Relaxed structures: NbCo5PtAl

In NbCo5PtAl, a fraction x of the Nb atoms was replaced by W. Every composition used one cell of 16 atoms with 2 of these sites, and the atoms and the lattice relaxed.

NbCo5PtAl (Amm2), spin-polarized, relaxed in r2SCAN (VASP):
{"group": "Amm2", "cell": {"a": 4.163, "b": 5.514, "c": 8.706}, "sites": [["Al", "2b", 0.5, 0, 0.3468], ["Co", "2b", 0.5, 0, 0.8603], ["Co", "4d", 0, 0.2375, 0.9061], ["Co", "4e", 0.5, 0.2494, 0.0836], ["Nb", "2a", 0, 0, 0.6492], ["Pt", "2a", 0, 0, 0.1643]]}

NbWCo10Pt2Al2 (Imm2), spin-polarized, relaxed in PBEsol (VASP):
{"group": "Imm2", "cell": {"a": 5.281, "b": 8.15, "c": 8.825}, "sites": [["Al", "4d", 0, 0.2495, 0.3394], ["Co", "4c", 0.2442, 0, 0.9137], ["Co", "4c", 0.2483, 0.5, 0.9172], ["Co", "4d", 0, 0.2476, 0.8433], ["Co", "8e", 0.2475, 0.2477, 0.5783], ["Nb", "2b", 0, 0.5, 0.6654], ["Pt", "2a", 0, 0, 0.1635], ["Pt", "2b", 0, 0.5, 0.1648], ["W", "2a", 0, 0, 0.6657]]}

WCo5PtAl (Amm2), spin-polarized, relaxed in r2SCAN (VASP):
{"group": "Amm2", "cell": {"a": 4.148, "b": 5.441, "c": 8.639}, "sites": [["Al", "2b", 0.5, 0, 0.3454], ["Co", "2b", 0.5, 0, 0.8548], ["Co", "4d", 0, 0.2411, 0.9071], ["Co", "4e", 0.5, 0.2439, 0.5855], ["Pt", "2a", 0, 0, 0.1623], ["W", "2a", 0, 0, 0.6523]]}
